Computed properties of LuNi4Al (F-43m)

LuNi4Al was derived from LuNi4Sn (F-43m) by replacing Sn by Al.

We optimised the atoms and lattice with plane-wave r2SCAN in our DFT code, keeping the symmetry. For comparison we relaxed it with the hybrid HSE06 (our DFT code).

Computing times, on virtual CPUs of a shared AMD EPYC server
Method | k-points | One run
r2SCAN (our DFT code) | 9×9×9 | 34 s on 1 CPU
r2SCAN+rVV10 (our DFT code) | 9×9×9 | 20 s on 1 CPU
rMS-RPBEl (VASP) | 9×9×9 | not given
HSE06 (our DFT code) | 7×7×7 | 37 s on 4 CPUs
HSE12s (our DFT code) | 7×7×7 | 36 s on 4 CPUs
PBEsol+DMFT (w2dynamics) | 16×16×16 | not given
One run is the wall time to compute the 6-atom cell from scratch, at fixed geometry with those k-points, plus any analysis of its bands, orbitals and charges, which differs between methods. DMFT's k-points and times are for primitive cells, which can have fewer atoms, and one run covers its bands and all the iterations of its loop.

The properties listed below are for a state with no moment on Ni. The plasma energy is the unscreened one, from the bands' slopes on the Fermi surface, which was sampled on a fine grid of its own, and not on the k-mesh. It is not the plasmon's energy, which is shifted by transitions between bands. Among metals that have been measured, Drude fits to optical data mostly come within 10% of such values for simple and noble metals. They are up to about 40% lower for transition metals and their compounds, and lower still for strongly correlated ones. The resistivity is only the part that phonons cause in a perfect, ordered crystal, by the Boltzmann equation with harmonic phonons and no thermal expansion. In tests, half of 74 compounds measured 1.1 to 2 times r2SCAN's value, or 1.2 to 2.1 times PBEsol's, in part from their defects. A quarter measured more, carbides often several times as much, and a few about a third less than was computed. HSE06 tends to make a metal's bands too wide and its moments too large, so a GGA is often nearer to measurement.

data_LuNi4Al
_symmetry_space_group_name_H-M 'F-43m'
_symmetry_Int_Tables_number 216
_cell_length_a 6.794
_cell_length_b 6.794
_cell_length_c 6.794
_cell_angle_alpha 90
_cell_angle_beta 90
_cell_angle_gamma 90
loop_
_atom_site_label
_atom_site_fract_x
_atom_site_fract_y
_atom_site_fract_z
Ni1 0.1237 0.1237 0.6237
Al1 0.25 0.25 0.25
Lu1 0 0 0

Formation energy (eV/atom): r2SCAN gives −0.453, HSE06 gives −0.396
Volume per atom (Å³): r2SCAN gives 13.07, HSE06 gives 13.18
Resistivity from phonons at 300 K (mean over directions), in μΩ cm: r2SCAN gives 26.6
Drude plasma energy (mean over directions), in eV: r2SCAN gives 3.82

It has no band gap in r2SCAN, and the states at the Fermi level are mainly Ni d. It has none in HSE06 or HSE12s either. Dynamical mean-field theory (PBEsol+DMFT in w2dynamics; U = 8.5 eV and J = 0.93 eV on Ni d; no 4f states) describes the paramagnet at 600 K. Such results depend on U and J. The paramagnet is a Fermi liquid. It has a mass enhancement of 1.4 and no large unscreened d moment.

At 0 K, r2SCAN finds no imaginary vibration in a supercell of 162 atoms.